Relaxed structures: RbSO4F

The amount of P in RbSO4F was varied, by putting it in place of one S atom in cells of 42 and 28 atoms. In each cell the atoms and the lattice relaxed.

RbSO4F (P-1), relaxed in r2SCAN:
{"group": "P-1", "cell": {"a": 5.502, "b": 5.557, "c": 7.538, "alpha": 100.77, "beta": 105.91, "gamma": 93.68}, "sites": [["F", "2i", 0.2046, 0.8539, 0.5207], ["O", "2i", 0.1658, 0.1807, 0.8559], ["O", "2i", 0.3436, 0.3787, 0.6507], ["O", "2i", 0.3689, 0.731, 0.0734], ["O", "2i", 0.4309, 0.9488, 0.6795], ["Rb", "2i", 0.1067, 0.3403, 0.2414], ["S", "2i", 0.3829, 0.2248, 0.7885]]}

RbSO4F (P-1), relaxed in PBEsol:
{"group": "P-1", "cell": {"a": 5.489, "b": 5.728, "c": 7.638, "alpha": 100.95, "beta": 106.68, "gamma": 94.75}, "sites": [["F", "2i", 0.2076, 0.8465, 0.5361], ["O", "2i", 0.18, 0.1666, 0.8684], ["O", "2i", 0.3181, 0.3712, 0.6524], ["O", "2i", 0.3557, 0.7101, 0.0783], ["O", "2i", 0.4446, 0.965, 0.6839], ["Rb", "2i", 0.1096, 0.3389, 0.2408], ["S", "2i", 0.3841, 0.2258, 0.7915]]}

RbSO4F (P-1), relaxed in r2SCAN+D3(BJ)-ATM:
{"group": "P-1", "cell": {"a": 5.472, "b": 5.502, "c": 7.471, "alpha": 100.75, "beta": 105.69, "gamma": 93.5}, "sites": [["F", "2i", 0.204, 0.8535, 0.517], ["O", "2i", 0.1628, 0.1818, 0.8553], ["O", "2i", 0.3462, 0.381, 0.6501], ["O", "2i", 0.3694, 0.734, 0.0721], ["O", "2i", 0.4299, 0.9457, 0.6781], ["Rb", "2i", 0.106, 0.34, 0.2415], ["S", "2i", 0.3826, 0.2244, 0.7883]]}

RbSO4F (P-1), relaxed in HSE06:
{"group": "P-1", "cell": {"a": 5.57, "b": 5.855, "c": 7.72, "alpha": 99.87, "beta": 107.18, "gamma": 94.79}, "sites": [["F", "2i", 0.2195, 0.862, 0.5459], ["O", "2i", 0.1902, 0.1668, 0.8646], ["O", "2i", 0.3226, 0.3638, 0.6498], ["O", "2i", 0.358, 0.7063, 0.0801], ["O", "2i", 0.4471, 0.9716, 0.6866], ["Rb", "2i", 0.1086, 0.3324, 0.2364], ["S", "2i", 0.3899, 0.2267, 0.7907]]}

P substituting for S in RbSO4F (P-1), 16.7% P, spin-polarized, relaxed in r2SCAN:
42
Lattice="-5.8939 5.5362 -0.0547 -3.0343 -4.0534 -7.0897 -1.7621 -7.0823 7.088" pbc="T T T"
O -6.94 -0.107 -6.61
S -5.883 -0.064 -5.625
Rb -3.108 -2.514 -5.396
O -6.49 1.298 -4.865
O -5.895 -1.128 -4.647
F -5.237 -3.981 -3.717
F -5.62 1.595 -3.731
F -8.855 -0.193 -3.448
O -8.188 -2.958 -2.523
O -2.858 -2.966 -2.493
O -7.917 0.129 -2.371
O -7.605 -5.382 -2.29
Rb -5.125 -7.134 -1.739
Rb -5.493 -1.502 -1.728
P -2.619 -4.094 -1.51
S -8.198 -4.012 -1.535
O -9.516 -4.362 -1.057
O -4.342 1.214 -1.051
O -4.002 -4.438 -0.986
O -7.138 -3.963 -0.553
O -7.397 1.602 -0.595
O -3.197 -7.156 0.53
O -3.555 -1.63 0.509
O -6.326 -6.788 0.993
O -6.71 -1.249 0.99
O -1.177 -1.203 1
S -8.032 -1.59 1.46
S -2.486 -1.58 1.48
Rb -5.229 -4.031 1.697
Rb -5.566 1.514 1.661
O -2.723 -5.76 2.279
O -3.096 -0.231 2.26
O -8.056 -2.655 2.438
O -2.477 -2.649 2.454
F -1.836 -5.475 3.398
F -5.086 -7.16 3.662
F -5.449 -1.618 3.672
O -4.781 -4.454 4.577
O -4.2 -6.88 4.784
Rb -7.579 -3.039 5.36
S -4.789 -5.518 5.555
O -3.722 -5.478 6.53

P substituting for S in RbSO4F (P-1), 16.7% P, spin-polarized, relaxed in PBEsol:
42
Lattice="-5.9284 5.7451 -0.0055 -2.9171 -4.1257 -7.0871 -1.7809 -7.2948 7.1719" pbc="T T T"
O -6.937 -0.169 -6.516
S -5.805 -0.003 -5.614
Rb -3.009 -2.578 -5.37
O -6.489 1.313 -4.844
O -5.651 -1.053 -4.619
F -5.166 -4.007 -3.76
F -8.796 -0.173 -3.295
F -3.274 -0.11 -3.297
O -2.91 -3.073 -2.449
O -8.3 -3.017 -2.427
O -7.832 0.278 -2.28
O -7.457 -5.376 -2.179
Rb -5.05 -7.27 -1.673
Rb -5.456 -1.474 -1.682
P -2.594 -4.191 -1.469
S -8.135 -4.052 -1.418
O -4.264 1.187 -0.913
O -3.896 -4.662 -0.841
O -9.375 -4.514 -0.823
O -7.359 1.814 -0.554
O -6.999 -3.87 -0.524
O -3.227 -7.454 0.646
O -3.631 -1.772 0.589
O -1.254 -1.14 0.924
O -6.342 -6.831 0.977
O -6.774 -1.089 0.961
S -8.02 -1.555 1.541
S -2.5 -1.617 1.494
Rb -5.577 1.599 1.724
Rb -5.184 -4.139 1.752
O -2.761 -5.99 2.334
O -3.184 -0.312 2.283
O -2.348 -2.677 2.479
O -7.866 -2.615 2.526
F -1.807 -5.559 3.359
F -7.334 -5.535 3.365
F -5.483 -1.699 3.879
O -4.931 -4.601 4.689
O -4.118 -6.973 4.914
Rb -7.608 -3.073 5.497
S -4.792 -5.653 5.686
O -3.663 -5.498 6.594

P substituting for S in RbSO4F (P-1), 16.7% P, spin-polarized, relaxed in r2SCAN+D3(BJ)-ATM:
42
Lattice="-5.847 5.4677 -0.067 -3.0438 -4.0229 -7.0512 -1.7424 -7.005 7.025" pbc="T T T"
O -6.912 -0.107 -6.593
S -5.862 -0.077 -5.6
Rb -3.111 -2.502 -5.37
O -6.463 1.284 -4.837
O -5.886 -1.145 -4.629
F -5.223 -3.955 -3.68
F -5.602 1.564 -3.694
F -8.804 -0.201 -3.477
O -8.13 -2.931 -2.537
O -2.831 -2.921 -2.489
O -7.875 0.096 -2.386
O -7.575 -5.36 -2.312
Rb -5.108 -7.066 -1.747
Rb -5.462 -1.498 -1.733
S -8.16 -3.989 -1.555
P -2.613 -4.057 -1.51
O -9.487 -4.327 -1.091
O -4.334 1.197 -1.06
O -4.007 -4.385 -1.004
O -7.109 -3.958 -0.563
O -7.353 1.55 -0.596
O -3.18 -7.061 0.494
O -3.529 -1.598 0.485
O -6.28 -6.732 0.966
O -6.646 -1.262 0.973
O -1.15 -1.199 0.994
S -7.98 -1.586 1.425
S -2.465 -1.565 1.463
Rb -5.526 1.481 1.636
Rb -5.202 -3.998 1.665
O -3.065 -0.214 2.246
O -2.706 -5.684 2.255
O -8.03 -2.656 2.396
O -2.472 -2.637 2.431
F -1.832 -5.426 3.392
F -5.051 -7.087 3.586
F -5.399 -1.604 3.599
O -4.733 -4.397 4.522
O -4.174 -6.828 4.719
Rb -7.524 -3.016 5.29
S -4.755 -5.467 5.494
O -3.694 -5.441 6.476

P substituting for S in RbSO4F (P-1), 16.7% P, spin-polarized, relaxed in HSE06:
42
Lattice="-6.0296 5.9114 0.1179 -2.9332 -4.3687 -7.2563 -1.8221 -7.3614 7.15" pbc="T T T"
O -7.003 -0.347 -6.556
S -5.892 -0.114 -5.671
Rb -3.045 -2.792 -5.537
O -6.584 1.198 -4.893
O -5.692 -1.118 -4.658
F -5.307 -4.264 -4.002
F -8.872 -0.127 -3.188
F -3.254 -0.082 -3.223
O -3.052 -3.267 -2.536
O -8.42 -3.168 -2.513
O -7.551 -5.49 -2.263
O -7.916 0.342 -2.244
Rb -5.119 -7.453 -1.788
Rb -5.532 -1.493 -1.672
P -2.542 -4.29 -1.54
S -8.223 -4.164 -1.492
O -3.862 -4.758 -0.94
O -9.435 -4.65 -0.891
O -4.234 1.194 -0.889
O -7.107 -3.936 -0.615
O -7.429 1.961 -0.556
O -3.252 -7.708 0.532
O -3.664 -1.879 0.582
O -6.505 -6.974 0.888
O -1.352 -1.134 0.926
O -6.942 -1.164 1.016
S -2.571 -1.647 1.488
S -8.192 -1.609 1.569
Rb -5.294 -4.228 1.706
Rb -5.696 1.616 1.743
O -2.819 -6.176 2.199
O -3.28 -0.348 2.264
O -2.387 -2.66 2.496
O -8.068 -2.617 2.591
F -1.905 -5.752 3.197
F -7.492 -5.717 3.244
F -5.543 -1.561 4.013
O -5.006 -4.674 4.671
O -4.155 -7.003 4.911
Rb -7.723 -2.989 5.613
S -4.834 -5.685 5.684
O -3.729 -5.467 6.579

P substituting for S in RbSO4F (P-1), 25% P, spin-polarized, relaxed in r2SCAN:
28
Lattice="-5.1837 -5.5932 -0.0213 3.4076 -1.5011 7.1047 -5.9074 5.5415 -0.0509" pbc="T T T"
O -9.119 -1.671 0.478
O -3.58 -1.598 0.517
O -6.743 -1.216 0.953
O -1.2 -1.214 1.019
S -8.044 -1.606 1.442
S -2.516 -1.566 1.496
Rb -5.248 -4.049 1.663
Rb -5.613 1.525 1.681
O -8.666 -0.256 2.217
O -3.106 -0.207 2.27
O -2.834 2.926 2.443
O -2.529 -2.636 2.468
F -7.777 0.062 3.328
F -2.21 0.087 3.379
F 0.061 -1.671 3.694
F -5.462 -1.613 3.668
O -5.014 -4.505 4.578
O -5.168 1.102 4.554
O 1.006 -1.354 4.765
O -4.563 -1.318 4.776
Rb -2.081 -3.068 5.38
Rb -2.461 2.577 5.364
S -5.155 0.047 5.544
P 0.418 -0.041 5.579
O -6.463 -0.313 6.042
O -0.962 -0.386 6.111
O -4.079 0.107 6.508
O 1.542 0.116 6.538

P substituting for S in RbSO4F (P-1), 25% P, spin-polarized, relaxed in PBEsol:
28
Lattice="-5.1354 -5.714 0.0482 3.3325 -1.5817 7.1103 -5.9342 5.7374 0.0029" pbc="T T T"
O -3.649 -1.711 0.602
O -4.044 3.921 0.587
O -6.806 -1.12 0.918
O -1.267 -1.106 0.942
S -8.034 -1.608 1.517
S -2.518 -1.573 1.51
Rb -5.618 1.57 1.725
Rb -5.212 -4.142 1.758
O -8.725 -0.301 2.297
O -3.186 -0.271 2.311
O -2.375 -2.648 2.481
O -2.711 3.063 2.466
F -2.241 0.14 3.35
F -7.779 0.161 3.32
F 0.039 -1.786 3.792
F -5.479 -1.687 3.871
O -5.394 1.116 4.644
O 0.005 1.057 4.65
O 1.008 -1.341 4.806
O -4.533 -1.235 4.894
Rb -2.123 -3.137 5.436
Rb -2.527 2.681 5.413
P 0.325 -0.067 5.621
S -5.212 0.088 5.657
O -0.976 -0.539 6.253
O -6.443 -0.379 6.267
O -4.069 0.282 6.54
O -3.639 -5.53 6.584

P substituting for S in RbSO4F (P-1), 25% P, spin-polarized, relaxed in r2SCAN+D3(BJ)-ATM:
28
Lattice="-5.1549 -5.5424 -0.0354 3.4001 -1.48 7.0657 -5.8575 5.4753 -0.0658" pbc="T T T"
O -9.048 -1.647 0.435
O -3.554 -1.566 0.494
O -6.672 -1.221 0.939
O -1.171 -1.208 1.014
S -7.983 -1.599 1.412
S -2.495 -1.549 1.48
Rb -5.209 -4.013 1.641
Rb -5.566 1.497 1.655
O -8.598 -0.249 2.185
O -3.077 -0.191 2.257
O -2.523 -2.625 2.446
O -2.822 2.875 2.421
F -7.717 0.048 3.313
F -2.186 0.085 3.376
F -5.412 -1.605 3.603
F 0.073 -1.649 3.643
O -4.95 -4.446 4.53
O -5.111 1.095 4.509
O 1.009 -1.354 4.728
O -4.52 -1.326 4.722
Rb -2.058 -3.041 5.332
Rb -2.422 2.539 5.32
S -5.108 0.036 5.492
P 0.427 -0.04 5.541
O -6.421 -0.319 5.98
O -0.961 -0.371 6.058
O -4.038 0.085 6.463
O 1.542 0.1 6.513
